Crystal record: TiVCo2P2 (P-4m2)

This crystal was built from VCoSb (F-43m) by replacing 50% of the V by W in an ordered pattern, then replacing W by Ti, then replacing Sb by P.

How was it computed?
The geometry is from r2SCAN (our DFT code, 500 eV cutoff) under symmetry constraints. Values from PBEsol (our DFT code) and the machine-learned potential PET-OMat-S follow a separate relaxation.

Computing times, on virtual CPUs of a shared AMD EPYC server
Method | k-points | One run
r2SCAN (our DFT code) | 9×9×6 | 98 s on 1 CPU
PBEsol (our DFT code) | 9×9×6 | 53 s on 1 CPU
r2SCAN+SOC (VASP) | 9×9×6 | not given
r2SCAN+rVV10 (our DFT code) | 9×9×6 | 2.2 min on 1 CPU
MS0 (VASP) | 9×9×6 | not given
PET-OMat-S | n/a | under 1 s on 1 CPU
PBEsol+DMFT (w2dynamics) | 12×12×8 | not given
One run is the wall time to compute the 6-atom cell from scratch, at fixed geometry with those k-points, plus any analysis of its bands, orbitals and charges, which differs between methods. DMFT's k-points and times are for primitive cells, which can have fewer atoms, and one run covers its bands and all the iterations of its loop.

r2SCAN tends to overstate a metal's moments. The formation energy's elemental references include orthorhombic P. The spins were started parallel, and another order may lie lower.

Where are the atoms?
The crystal is tetragonal (P-4m2). Its primitive cell in JSON:
{"lattice_angstrom": [[0.0, -2.6886, 2.6886], [0.0, -2.6886, -2.6886], [5.39, 0.0, 0.0]], "species": ["Ti", "V", "Co", "Co", "P", "P"], "fractional": [[0.0, 0.0, 0.0], [0.5, 0.5, 0.5], [0.0, 0.5, 0.7478], [0.5, 0.0, 0.2522], [0.0, 0.0, 0.5], [0.5, 0.5, 0.0]]}

What does the calculation predict?
Formation energy (eV/atom): r2SCAN gives −0.802, PBEsol gives −0.846, PET-OMat-S gives −0.803
Spin moment per atom (μB): r2SCAN gives 0.17, PBEsol gives 0.15
Volume per atom (Å³): r2SCAN gives 12.99, PBEsol gives 12.76, PET-OMat-S gives 13.14
Bulk modulus (GPa): PBEsol gives 204, PET-OMat-S gives 168

It has no band gap in r2SCAN, and the states at the Fermi level are mainly V d and Co d. The hybrid HSE06 in our DFT code has no result, as its electronic state failed the program's own checks. Dynamical mean-field theory (PBEsol+DMFT in w2dynamics; U = 4.9 eV and J = 0.64 eV on V d; a static U of 2 eV on P p) describes the paramagnet at 600 K. Such results depend on U and J, and some true Mott insulators stay metals. The paramagnet is a metal whose quasiparticles are damped, so its mass enhancement is rough. It has a mass enhancement of 1.4 and unscreened d moments of up to 0.7 μB.

What is known of its stability?
At 0 K, r2SCAN finds no imaginary vibration at the zone centre.